Relaxed structures: V3GaO8

The amount of Ti in V3GaO8 was varied, by putting it in place of one V atom (site 1 of 3) in cells of 36 and 24 atoms. In each cell the atoms and the lattice relaxed.

V3GaO8 (Cm), spin-polarized, relaxed in r2SCAN:
{"group": "Cm", "cell": {"a": 11.932, "b": 3.671, "c": 6.422, "beta": 106.93}, "sites": [["Ga", "2a", 0.0028, 0, 0.0007], ["O", "2a", 0.0434, 0.5, 0.0562], ["O", "2a", 0.0614, 0, 0.3587], ["O", "2a", 0.1628, 0.5, 0.6897], ["O", "2a", 0.1704, 0, 0.9919], ["O", "2a", 0.2459, 0.5, 0.3374], ["O", "2a", 0.3556, 0.5, 0.0604], ["O", "2a", 0.4341, 0.5, 0.6927], ["O", "2a", 0.435, 0, 0.3931], ["V", "2a", 0.1038, 0.5, 0.4169], ["V", "2a", 0.2053, 0.5, 0.9943], ["V", "2a", 0.4024, 0.5, 0.4253]]}

V3GaO8 (Cm), spin-polarized, relaxed in PBEsol:
{"group": "Cm", "cell": {"a": 11.924, "b": 3.661, "c": 6.401, "beta": 106.97}, "sites": [["Ga", "2a", 0.0018, 0, 0.9984], ["O", "2a", 0.0443, 0.5, 0.058], ["O", "2a", 0.0632, 0, 0.362], ["O", "2a", 0.1618, 0.5, 0.693], ["O", "2a", 0.1715, 0, 0.9938], ["O", "2a", 0.2448, 0.5, 0.3392], ["O", "2a", 0.3556, 0.5, 0.0628], ["O", "2a", 0.4345, 0.5, 0.6918], ["O", "2a", 0.4349, 0, 0.3897], ["V", "2a", 0.1039, 0.5, 0.4147], ["V", "2a", 0.2045, 0.5, 0.9917], ["V", "2a", 0.4022, 0.5, 0.4222]]}

Ti substituting for V (site 1 of 3) in V3GaO8 (Cm), 11.1% Ti, spin-polarized, relaxed in r2SCAN:
36
Lattice="1.898 -3.661 -6.1818 -4.1121 1.8174 -6.1691 6.0249 5.4945 -0.0021" pbc="T T T"
O 1.213 1.829 -10.461
O 4.017 3.636 -10.478
V 3.921 3.621 -8.834
O -2.604 -0.09 -8.599
V 1.393 1.821 -8.644
O 3.489 1.827 -8.621
O 1.818 0.054 -8.377
O 1.839 3.6 -8.401
O -0.444 -1.814 -8.281
O -0.389 1.832 -8.182
O 1.486 -1.825 -6.569
O 3.806 0.01 -6.585
O -2.254 1.816 -6.472
O 1.483 1.821 -6.508
O 3.753 3.617 -6.532
O 1.471 5.467 -6.519
Ga 1.932 -0.012 -6.162
O 5.862 1.804 -6.158
Ga 7.855 1.832 -6.223
Ga 1.884 3.651 -6.16
V 5.43 3.715 -6.166
O -0.172 -0.025 -6.127
V -0.599 1.836 -6.146
O -0.154 3.686 -6.123
V 5.438 0.016 -6.008
O 2.135 -0.017 -4.34
O 5.397 3.64 -4.279
O 2.095 3.667 -4.276
O -0.623 1.846 -4.24
Ti 1.951 -0.012 -2.648
V -0.418 1.852 -2.575
V 5.575 3.637 -2.608
V 2.047 3.692 -2.625
O 1.504 1.89 -2.428
O -0.073 -0.014 -2.203
O 3.707 3.652 -2.182

Ti substituting for V (site 1 of 3) in V3GaO8 (Cm), 11.1% Ti, spin-polarized, relaxed in PBEsol:
36
Lattice="1.8768 -3.6609 -6.1332 -4.1067 1.8307 -6.141 5.9843 5.4925 0.0072" pbc="T T T"
O 1.23 1.838 -10.38
O 3.95 3.63 -10.385
V 1.403 1.83 -8.67
V 3.852 3.652 -8.733
O -2.611 -0.055 -8.536
O 3.384 1.835 -8.51
O 1.773 0.032 -8.361
O 1.777 3.634 -8.361
O -0.429 -1.824 -8.234
O -0.349 1.834 -8.152
O 1.446 -1.821 -6.512
O 3.744 0 -6.535
O -2.258 1.839 -6.496
O 1.475 1.83 -6.47
O 3.726 3.656 -6.51
O 1.45 5.485 -6.505
O -0.204 -0.001 -6.093
Ga 1.872 0.001 -6.097
V 5.399 -0.004 -6.065
V -0.58 1.825 -6.104
O 5.802 1.829 -6.095
Ga 7.824 1.836 -6.129
O -0.183 3.666 -6.083
Ga 1.859 3.658 -6.117
V 5.395 3.671 -6.076
O 2.117 -0.015 -4.283
O -0.627 1.835 -4.244
O 2.085 3.704 -4.239
O 5.349 3.655 -4.249
Ti 1.948 -0.004 -2.583
V -0.455 1.841 -2.556
V 1.977 3.675 -2.588
V 5.522 3.652 -2.544
O 1.491 1.883 -2.402
O -0.114 -0.002 -2.219
O 3.687 3.653 -2.094

Ti substituting for V (site 1 of 3) in V3GaO8 (Cm), 16.7% Ti, spin-polarized, relaxed in r2SCAN:
24
Lattice="-6.0304 1.8268 0.007 -0.0019 7.3014 -0.0007 1.9056 3.6509 -6.1992" pbc="T T T"
Ga -4.112 5.489 -6.184
Ga 1.847 7.294 -6.192
V -0.605 9.127 -6.187
O -0.179 10.994 -6.164
O -0.161 7.261 -6.142
V -0.597 5.46 -6.021
O -3.891 5.462 -4.359
O -0.696 5.469 -4.297
O -0.595 9.132 -4.278
O -3.927 9.158 -4.306
Ti -4.057 5.486 -2.666
V -3.973 9.103 -2.651
V -0.423 9.122 -2.612
V -0.506 5.497 -2.485
O -4.451 7.366 -2.454
O -4.542 3.593 -2.418
O -0.072 3.696 -2.22
O -0.138 7.26 -2.222
O -2.331 9.149 -2.19
O -2.295 5.449 -2.022
O -4.133 1.833 -0.392
O -0.443 1.824 -0.374
O -0.418 5.479 -0.356
O -4.167 5.471 -0.3

Ti substituting for V (site 1 of 3) in V3GaO8 (Cm), 16.7% Ti, spin-polarized, relaxed in PBEsol:
24
Lattice="-5.9962 1.8315 -0.0056 -0.0024 7.3181 0.0021 1.881 3.6567 -6.1406" pbc="T T T"
Ga -4.122 5.491 -6.118
V -0.591 5.486 -6.077
O -0.181 7.315 -6.088
Ga 1.853 7.313 -6.125
V -0.581 9.153 -6.116
O -0.203 10.976 -6.099
O -3.879 5.506 -4.298
O -3.907 9.136 -4.252
O -0.652 5.484 -4.249
O -0.629 9.146 -4.249
Ti -4.031 5.492 -2.597
V -4.012 9.141 -2.601
V -0.453 9.143 -2.564
V -0.469 5.488 -2.539
O -4.513 3.614 -2.409
O -4.499 7.364 -2.393
O -0.134 3.676 -2.229
O -0.129 7.302 -2.226
O -2.318 9.152 -2.108
O -2.237 5.489 -2.021
O -4.129 1.844 -0.405
O -0.439 1.829 -0.38
O -4.141 5.474 -0.364
O -0.402 5.489 -0.344
